Monoclinic Mg3CoGe2O8 from first principles

The starting structure is that of Mg3FeSi2O8 (P21/c), with Fe replaced by Co, and Si replaced by Ge.

Method
VASP relaxed the atoms and the lattice in PBE+U, with PBE PAW potentials (O, Mg, Co, Ge_d), a 520 eV cutoff, Gaussian smearing of 0.05 eV, U = 3.32 eV on Co d and 6×2×4 k-points along the computed cell's own vectors. r2SCAN was run once at that geometry, with no U, from the same starting spins. The spins are collinear and spin–orbit coupling is left out, so no moment has an orbital part. An atom's moment is the part within a sphere round it, so the atoms' moments needn't add up to the cell's. In a test, such moments on V to Ni lay typically 0.2 to 0.4 μB from measured ordered moments. In a test, a search of spin orders like the one below ended with antiparallel spins for three in four known antiferromagnets, and with parallel ones for seven in eight ferromagnets.

Computing times, on virtual CPUs of a shared server
Method | k-points | Work | Runs | Total CPU time
PBE+U (VASP) | 6×2×4 | 1 cell of 28 atoms, relaxed | 3 | 4.4 h
r2SCAN (VASP) | 6×2×4 | 1 cell of 28 atoms, fixed geometry | 1 | 2.1 h
A total includes any relaxation, mostly from another method's geometry, and further runs for band edges, spin states, other properties or references, whose cells and meshes can differ.

The PBE+U formation energy is against the pure elements, each relaxed by the same method but with no U on Co. It includes the fitted corrections of Wang et al. (2021) that the Materials Project uses: −0.687 eV for each O and −1.638 eV for each Co. In a test on known compounds, such values lay typically 0.05 eV per atom from measured enthalpies, and over 0.18 in one case of ten. It doesn't show whether the crystal is stable against other compounds.

Results
Property | Method and value
Net spin moment of the 28-atom cell | PBE+U gives 6.00 μB, r2SCAN gives 6.00 μB
Formation energy | PBE+U gives −2.477 eV/atom
Volume | PBE+U gives 11.30 Å³ per atom

In PBE+U the state given has parallel spins, and a gap at the computed k-points. Its spins started with sizes of 4 μB on Co. The crystal was first relaxed from a start with parallel spins, and one other pattern of signs was then tried at that geometry. The first state is the one given. The other had antiparallel spins that cancel, and lay within 1 meV per atom of Co of it, above or below. So small a difference leaves the true order open. The relaxation kept the symmetry of the atoms and their starting spins. Any distortions of under 0.02 Å were then averaged out.

Structure
The crystal is monoclinic (P21/c). Its 28-atom cell in extended XYZ format, in Å:
28
Lattice="4.9777 0 -0.0022 0 10.4525 0 -4.9491 0 6.0839" pbc="T T T"
O 1.453 6.199 1.526
O 1.05 0.973 1.514
O -1.424 4.254 4.556
O -1.022 9.48 4.568
O 3.622 9.822 1.509
O -1.119 4.596 1.531
O -3.593 0.63 4.573
O 1.148 5.856 4.551
O 3.828 6.962 0.128
O -1.325 1.736 2.912
O 1.18 3.512 3.166
O -3.626 8.738 5.958
O -3.8 3.49 5.954
O 1.354 8.716 3.17
O -1.151 6.94 2.916
O 3.654 1.714 0.124
Mg -2.475 5.226 3.042
Mg 0 0 0
Mg 2.464 8.106 1.508
Mg 0.039 2.88 1.532
Mg -2.435 2.347 4.574
Mg -0.011 7.573 4.55
Co 2.489 5.226 -0.001
Co 0.014 0 3.041
Ge -0.31 6.212 1.517
Ge 2.813 0.986 1.523
Ge 0.339 4.24 4.565
Ge -2.785 9.467 4.559

Spin moments in μB, in the same order of atoms:
PBE+U: 0.03 0.03 0.03 0.03 0.03 0.03 0.03 0.03 0.04 0.04 0.00 0.00 0.04 0.04 0.00 0.00 0.00 0.00 0.00 0.00 0.00 0.00 2.72 2.72 0.00 0.00 0.00 0.00
r2SCAN: 0.04 0.04 0.04 0.04 0.04 0.04 0.04 0.04 0.04 0.04 0.00 0.00 0.04 0.04 0.00 0.00 0.00 0.00 0.00 0.00 0.00 0.00 2.69 2.69 0.00 0.00 0.00 0.00